La2PtGeO6 (R-3)

La2PtGeO6 was modelled from La2PtSiO6 (R-3; itself made from LaNiO3 by substitution) by replacing Si by Ge.

How was it computed?
PBEsol: plane-wave DFT (VASP), gave the structure
MACE-MPA-0: machine-learned potential, relaxed for itself

Computing times, on virtual CPUs of a shared server
Method | k-points | One run
PBEsol (VASP) | 7×7×7 | 3.1 min on 2 CPUs
r2SCAN+rVV10 (VASP) | 7×7×7 | 6.1 min on 4 CPUs
MACE-MPA-0 | n/a | under 1 s on 1 CPU
One run is the wall time to compute the 10-atom cell from scratch, at fixed geometry with those k-points, plus any analysis of its bands, orbitals and charges, which differs between methods.

The density of states is a broadened average over interpolated bands, and can be 20% or more from the value at the Fermi level itself.

Where are the atoms?
The crystal is trigonal (R-3). Its primitive cell in POSCAR format:
La2PtGeO6
1.0
2.8916 1.6694 4.3418
-2.8916 1.6694 4.3418
0 -3.3389 4.3418
O Ge La Pt
6 1 2 1
Direct
0.8219 0.2848 0.6452
0.2848 0.6452 0.8219
0.6452 0.8219 0.2848
0.1781 0.7152 0.3548
0.3548 0.1781 0.7152
0.7152 0.3548 0.1781
0.5 0.5 0.5
0.2522 0.2522 0.2522
0.7478 0.7478 0.7478
0 0 0

What is known of its stability?
At 0 K, MACE-MPA-0 finds it unstable, with imaginary vibration at the zone centre (down to 109i cm⁻¹).

What does the calculation predict?
Method | Formation energy (eV/atom) | Volume per atom (Å³) | Density of states at E_F (states/eV per atom)
PBEsol | −2.225 | 12.58 | 0.45
MACE-MPA-0 | −2.299 | 13.26 | n/a

It has no band gap in PBEsol, and the states at the Fermi level are mainly Pt d and O p.